Relaxed structures: TaO2

In TaO2, every Ta atom was replaced by Ti or V. Each began in the structure of TaO2, and the atoms and the lattice relaxed within its symmetry.

VO2 (P42/mnm), held on the lattice of TaO2, spin-polarized, relaxed in PBEsol (VASP):
{"group": "P4_2/mnm", "cell": {"a": 4.958, "c": 2.85}, "sites": [["O", "4f", 0.184, 0.816, 0.5], ["V", "2a", 0, 0, 0]]}
